Crystal record: GaSbTa2O8 (P2)

GaSbTa2O8 was built from BiTaO4 (Pnc2) by replacing Bi by Sb, then replacing 50% of the Sb by Ga in an ordered pattern.

Method
Our DFT code relaxed the cell in HSE06, with our DFT code's soft PAW datasets, plane waves to 420 eV, Gaussian smearing of 0.02 eV, and energies, forces and stresses corrected to twice the k-points along each axis by r2SCAN's change. A copy was also relaxed with r2SCAN (our DFT code) and the machine-learned potential MACE-MPA-0.

Computing times, on virtual CPUs of a shared Intel Xeon server
Method | k-points | One run
HSE06 (our DFT code) | 4×4×4 | 3.5 min on 2 CPUs
r2SCAN (our DFT code) | 5×5×5 | 4.4 min on 1 CPU
SCAN (VASP) | 5×5×5 | not given
TASK (VASP) | 5×5×5 | not given
DD-r2SCANH (our DFT code) | 3×3×3 | 2.6 min on 1 CPU
HSE06+BSE (VASP) | 5×5×5 | not given
MACE-MPA-0 | n/a | 2.4 s on 1 CPU
One run is the wall time to compute the 12-atom cell from scratch, at fixed geometry with those k-points, plus any analysis of its bands, orbitals and charges, which differs between methods. One run of DD-r2SCANH (our DFT code) leaves out the run for its permittivity. Semilocal runs correct the energies, forces and stresses of HSE06 (our DFT code) for a coarse k-mesh, and a single run's time leaves them out. The time of a method with +BSE in its name includes its semilocal bands and screening, but not the run whose gap it borrows.

A machine-learned potential finds that this structure, once disturbed, distorts and gains at least 18 meV per atom. Spin-orbit coupling is left out of the properties listed below, though the crystal holds Sb. The HSE06 k-mesh is coarse, which can put its gap about 0.05 eV off.

Structure
The crystal is monoclinic (P2). Its primitive cell in extended XYZ format, in Å:
12
Lattice="5.2915 -0.2142 0 -0.2059 4.8317 0 0 0 5.6212" pbc="T T T"
O 1.037 0.797 1.587
O 4.048 3.82 1.587
O 4.249 3.326 4.579
O 0.837 1.291 4.579
O 1.607 3.539 0.452
O 3.478 1.079 0.452
O 3.271 1.167 3.349
O 1.815 3.45 3.349
Ta 2.646 -0.107 2.043
Ta 2.543 2.309 4.985
Ga 0 0 0.175
Sb -0.103 2.416 2.987

Properties
Property | Method and value
Band gap (eV) | HSE06 gives 3.18, r2SCAN gives 2.32
Formation energy (eV/atom) | HSE06 gives −2.290, r2SCAN gives −2.442, MACE-MPA-0 gives −2.429
Volume per atom (Å³) | HSE06 gives 11.96, r2SCAN gives 11.94, MACE-MPA-0 gives 12.36
Harmonic-mean hole mass (m_e) | r2SCAN gives 1.08

In HSE06 the gap is nearly direct. Excitons were added by the Bethe-Salpeter equation (HSE06+BSE, in VASP), on r2SCAN bands moved rigidly to the gap of HSE06. The equation's k-mesh and limited bands can put its refractive index 5% off, or 10% near the absorption edge. HSE06's gap is often 1 to 3 eV too narrow in a wide-gap crystal, and about 1 eV in a thin film, which puts the excitons too low by as much, and an index up to 15% too high. In HSE06+BSE, the mean refractive index at 589 nm is 2.53.

Stability
At 0 K, HSE06 finds it unstable, with imaginary vibration at the zone centre (down to 115i cm⁻¹).